Sr4Hf2ZrNbO12 (I4/mmm)

This crystal was built from Sr2HfSnO6 (P4/mmm; itself made from SrHfO3 by substitution) by replacing Sn by Nb, then replacing 50% of the Nb by Zr in an ordered pattern.

The geometry is from PBE (VASP, 520 eV cutoff) under symmetry constraints. Values from the machine-learned potential MACE-MPA-0 follow a separate relaxation.

Computing times, on virtual CPUs of a shared server
Method | k-points | One run
PBE (VASP) | 5×5×5 | 2.5 min on 4 CPUs
MACE-MPA-0 | n/a | under 1 s on 1 CPU
One run is the wall time to compute the 20-atom cell from scratch, at fixed geometry with those k-points, plus any analysis of its bands, orbitals and charges, which differs between methods.

A machine-learned potential finds that this structure, once disturbed, distorts and gains at least 17 meV per atom. The density of states is a broadened average over interpolated bands, and can be 20% or more from the value at the Fermi level itself. The orbitals' densities at the program's own Fermi level add up to more than the PBE density of states. Two such values in three are over 10% too low, and some by half.

The crystal is tetragonal (I4/mmm). Its primitive cell in POSCAR format:
Sr4Hf2ZrNbO12
1.0
4.1281 5.8395 0
4.1281 0 5.8395
4.1281 -5.8395 0
O Sr Zr Nb Hf
12 4 1 1 2
Direct
0.25 0 0.25
0.75 0 0.75
0 0.2486 0.7514
0.5 0.2537 0.2463
0.2514 0.2486 0.5
0.7463 0.2537 0
0.2554 0.5 0.7554
0.7446 0.5 0.2446
0 0.7514 0.2486
0.5 0.7463 0.7537
0.7486 0.7514 0.5
0.2537 0.7463 0
0 0.5 0
0.5 0.5 0.5
0.5 0 0
0 0 0.5
0 0.5 0.5
0.5 0.5 0
0 0 0
0.5 0 0.5

Formation energy (eV/atom): PBE gives −3.196, MACE-MPA-0 gives −3.329
Volume per atom (Å³): PBE gives 14.08, MACE-MPA-0 gives 14.19
Density of states within 0.4 eV of E_F (states/eV per atom): PBE gives 0.20

It has no band gap in PBE.

At 0 K, MACE-MPA-0 finds it unstable, with imaginary vibration at the zone centre (down to 138i cm⁻¹).